Crystal record: MgSiAs2 (Pna21)

MgSiAs2 was derived from MgSiN2 (Pna21) by replacing N by As.

We optimised the atoms and lattice with plane-wave PBEsol in VASP, keeping the symmetry. We then ran the hybrid HSE06@PBE (GPAW) and r2SCAN (VASP) on the result. For comparison we relaxed it with the machine-learned potential PET-OMAD-S.

Computing times, on virtual CPUs of a shared server
Method | k-points | One run
PBEsol (VASP) | 4×3×4 | not given
r2SCAN (VASP) | 4×3×4 | not given
HSE06@PBE (GPAW) | 2×2×3 | 3.7 min on 6 CPUs
PET-OMAD-S | n/a | 1.1 s on 1 CPU
One run is the wall time to compute the 16-atom cell from scratch, at fixed geometry with those k-points, plus any analysis of its bands, orbitals and charges, which differs between methods.

In PBEsol, the conduction edge lies off the points of symmetry and was only roughly located, which at times puts the electron mass 10% or more off.

Orthorhombic, Pna21 (No. 33), with a = 6.838 Å, b = 8.332 Å, c = 6.597 Å
As 4a (0.100, 0.643, 0.392), 4a (0.052, 0.112, 0.358)
Mg 4a (0.408, 0.119, 0.496)
Si 4a (0.071, 0.126, 0.000)

Mg has 4 As at 2.60 to 2.63 Å; Si has 4 As at 2.34 to 2.37 Å.

At 0 K, PET-OMAD-S finds no imaginary vibration in a supercell of 64 atoms.

Band gap (eV): PBEsol gives 1.34, HSE06@PBE gives 2.05, r2SCAN gives 1.76
Formation energy (eV/atom): PBEsol gives −0.283, PET-OMAD-S gives −0.285
Volume per atom (Å³): PBEsol gives 23.49, PET-OMAD-S gives 23.48
Bulk modulus (GPa): PET-OMAD-S gives 59
Harmonic-mean electron mass (m_e): PBEsol gives 0.373, r2SCAN gives 0.398
Harmonic-mean hole mass (m_e): PBEsol gives 0.28, r2SCAN gives 0.33

In PBEsol the gap is indirect; the valence edge is mainly As p.

A sample of this composition has been made, with a cell that fits I-42d (quoted by Wikipedia (n.d.)).